Relaxed structures: Ta2W3

A uniaxial stress strained Ta2W3 along [100]. Positive strain is tensile. The atoms and the rest of the lattice relaxed, so that the only stress is the imposed one.

Ta2W3 (Fmmm), -2% uniaxial strain along [100], relaxed in PBEsol (VASP):
{"group": "Fmmm", "cell": {"a": 3.116, "b": 4.585, "c": 22.762}, "sites": [["Ta", "8i", 0, 0, 0.1972], ["W", "4a", 0, 0, 0], ["W", "8i", 0, 0, 0.4033]]}

Ta2W3 (Fmmm), -1% uniaxial strain along [100], relaxed in PBEsol (VASP):
{"group": "Fmmm", "cell": {"a": 3.148, "b": 4.572, "c": 22.689}, "sites": [["Ta", "8i", 0, 0, 0.1972], ["W", "4a", 0, 0, 0], ["W", "8i", 0, 0, 0.4033]]}

Ta2W3 (Fmmm), +1% uniaxial strain along [100], relaxed in PBEsol (VASP):
{"group": "Fmmm", "cell": {"a": 3.212, "b": 4.544, "c": 22.533}, "sites": [["Ta", "8i", 0, 0, 0.1974], ["W", "4a", 0, 0, 0], ["W", "8i", 0, 0, 0.4032]]}

Ta2W3 (Fmmm), +2% uniaxial strain along [100], relaxed in PBEsol (VASP):
{"group": "Fmmm", "cell": {"a": 3.244, "b": 4.529, "c": 22.458}, "sites": [["Ta", "8i", 0, 0, 0.1976], ["W", "4a", 0, 0, 0], ["W", "8i", 0, 0, 0.4031]]}

Ta2W3 (Fmmm), +2% uniaxial strain along [100], other dimensions held, relaxed in PBEsol (VASP):
{"group": "Fmmm", "cell": {"a": 3.244, "b": 4.558, "c": 22.613}, "sites": [["Ta", "8i", 0, 0, 0.1974], ["W", "4a", 0, 0, 0], ["W", "8i", 0, 0, 0.4033]]}
